Relaxed structures: TiPt4Al

Biaxial strain was applied to TiPt4Al in the (001) plane. Positive strain is tensile. Indices refer to the conventional cell of the ordered crystal (Cmmm). On the tetragonal axes of the simpler crystal in which Al and Ti aren't told apart, (001) is of the type {110}. The atoms and the rest of the lattice relaxed, so that the only stress is the imposed one.

TiPt4Al (Cmmm), +1% biaxial strain in the (001) plane, relaxed in r2SCAN:
{"group": "Cmmm", "cell": {"a": 4.097, "b": 11.299, "c": 3.926}, "sites": [["Al", "2c", 0, 0.5, 0.5], ["Pt", "4i", 0, 0.3499, 0], ["Pt", "4j", 0, 0.1552, 0.5], ["Ti", "2a", 0, 0, 0]]}

TiPt4Al (Cmmm), +1% biaxial strain in the (001) plane, relaxed in PBEsol:
{"group": "Cmmm", "cell": {"a": 4.059, "b": 11.292, "c": 3.896}, "sites": [["Al", "2c", 0, 0.5, 0.5], ["Pt", "4i", 0, 0.3483, 0], ["Pt", "4j", 0, 0.1565, 0.5], ["Ti", "2a", 0, 0, 0]]}

TiPt4Al (Cmmm), +1% biaxial strain in the (001) plane, relaxed in HSE06:
{"group": "Cmmm", "cell": {"a": 4.127, "b": 11.182, "c": 3.915}, "sites": [["Al", "2c", 0, 0.5, 0.5], ["Pt", "4i", 0, 0.3513, 0], ["Pt", "4j", 0, 0.1553, 0.5], ["Ti", "2a", 0, 0, 0]]}

TiPt4Al (Cmmm), +2% biaxial strain in the (001) plane, relaxed in r2SCAN:
{"group": "Cmmm", "cell": {"a": 4.137, "b": 11.411, "c": 3.871}, "sites": [["Al", "2c", 0, 0.5, 0.5], ["Pt", "4i", 0, 0.3503, 0], ["Pt", "4j", 0, 0.1553, 0.5], ["Ti", "2a", 0, 0, 0]]}

TiPt4Al (Cmmm), +2% biaxial strain in the (001) plane, relaxed in PBEsol:
{"group": "Cmmm", "cell": {"a": 4.099, "b": 11.403, "c": 3.841}, "sites": [["Al", "2c", 0, 0.5, 0.5], ["Pt", "4i", 0, 0.3486, 0], ["Pt", "4j", 0, 0.1566, 0.5], ["Ti", "2a", 0, 0, 0]]}

TiPt4Al (Cmmm), +2% biaxial strain in the (001) plane, relaxed in HSE06:
{"group": "Cmmm", "cell": {"a": 4.168, "b": 11.293, "c": 3.86}, "sites": [["Al", "2c", 0, 0.5, 0.5], ["Pt", "4i", 0, 0.3516, 0], ["Pt", "4j", 0, 0.1554, 0.5], ["Ti", "2a", 0, 0, 0]]}

TiPt4Al (Cmmm), +3% biaxial strain in the (001) plane, relaxed in r2SCAN:
{"group": "Cmmm", "cell": {"a": 4.178, "b": 11.523, "c": 3.818}, "sites": [["Al", "2c", 0, 0.5, 0.5], ["Pt", "4i", 0, 0.3508, 0], ["Pt", "4j", 0, 0.1553, 0.5], ["Ti", "2a", 0, 0, 0]]}

TiPt4Al (Cmmm), +3% biaxial strain in the (001) plane, relaxed in PBEsol:
{"group": "Cmmm", "cell": {"a": 4.139, "b": 11.515, "c": 3.787}, "sites": [["Al", "2c", 0, 0.5, 0.5], ["Pt", "4i", 0, 0.349, 0], ["Pt", "4j", 0, 0.1567, 0.5], ["Ti", "2a", 0, 0, 0]]}

TiPt4Al (Cmmm), +3% biaxial strain in the (001) plane, relaxed in HSE06:
{"group": "Cmmm", "cell": {"a": 4.208, "b": 11.404, "c": 3.808}, "sites": [["Al", "2c", 0, 0.5, 0.5], ["Pt", "4i", 0, 0.352, 0], ["Pt", "4j", 0, 0.1554, 0.5], ["Ti", "2a", 0, 0, 0]]}

TiPt4Al (Cmmm), +3% biaxial strain in the (001) plane, other dimensions held, relaxed in r2SCAN:
{"group": "Cmmm", "cell": {"a": 4.178, "b": 11.523, "c": 3.982}, "sites": [["Al", "2c", 0, 0.5, 0.5], ["Pt", "4i", 0, 0.3525, 0], ["Pt", "4j", 0, 0.1535, 0.5], ["Ti", "2a", 0, 0, 0]]}

TiPt4Al (Cmmm), +3% biaxial strain in the (001) plane, other dimensions held, relaxed in PBEsol:
{"group": "Cmmm", "cell": {"a": 4.139, "b": 11.515, "c": 3.952}, "sites": [["Al", "2c", 0, 0.5, 0.5], ["Pt", "4i", 0, 0.3503, 0], ["Pt", "4j", 0, 0.1553, 0.5], ["Ti", "2a", 0, 0, 0]]}

TiPt4Al (Cmmm), +3% biaxial strain in the (001) plane, other dimensions held, relaxed in HSE06:
{"group": "Cmmm", "cell": {"a": 4.208, "b": 11.404, "c": 3.967}, "sites": [["Al", "2c", 0, 0.5, 0.5], ["Pt", "4i", 0, 0.3537, 0], ["Pt", "4j", 0, 0.1537, 0.5], ["Ti", "2a", 0, 0, 0]]}
